Crystal record: SnAu2Br8 (P-1)

This crystal was modelled from SnAu2F8 (P-1) by replacing F by Br.

Method
r2SCAN+D3(BJ): meta-GGA DFT (VASP), gave the structure
HSE06+D3(BJ): hybrid DFT (VASP), at the r2SCAN+D3(BJ) geometry
B3LYP: hybrid DFT (VASP), at the r2SCAN+D3(BJ) geometry

Computing times, on virtual CPUs of a shared Intel Xeon server
Method | k-points | One run
r2SCAN+D3(BJ) (VASP) | 5×4×4 | not given
r2SCAN+D3(BJ) (GPAW) | 5×4×4 | 10 min on 8 CPUs
r2SCAN+rVV10 (VASP) | 5×4×4 | not given
B3LYP (VASP) | 3×2×2 | not given
HSE06+D3(BJ) (VASP) | 6×4×4 | not given
One run is the wall time to compute the 11-atom cell from scratch, at fixed geometry with those k-points, plus any analysis of its bands, orbitals and charges, which differs between methods. HSE06+D3(BJ) (VASP) takes its exact exchange from every second k-point along each axis.

The cell's proportions changed by 42% as it relaxed. The formation energy's elemental references include the Br2 molecule. B3LYP is a global hybrid with parameters that were fitted to molecules.

Properties
Property | Method and value
Band gap (eV) | r2SCAN+D3(BJ) gives 0.07, HSE06+D3(BJ) gives 0.47, B3LYP gives 0.82
Formation energy (eV/atom) | r2SCAN+D3(BJ) gives −0.499
Volume per atom (Å³) | r2SCAN+D3(BJ) gives 29.90

The machine-learned potential SevenNet-l3i5+D3(BJ) has no result, as it relaxes the crystal to another structure.

Structure
Triclinic, P-1 (No. 2), with a = 5.808 Å, b = 7.794 Å, c = 8.028 Å, α = 109.2°, β = 98.2°, γ = 100.8°
Br 2i (0.797, 0.298, 0.105), 2i (0.209, 0.157, 0.813), 2i (0.323, 0.605, 0.288), 2i (0.342, 0.136, 0.311)
Sn 1a (0, 0, 0)
Au 2i (0.223, 0.627, 0.575)

Sn has 6 Br at 2.53 to 2.74 Å.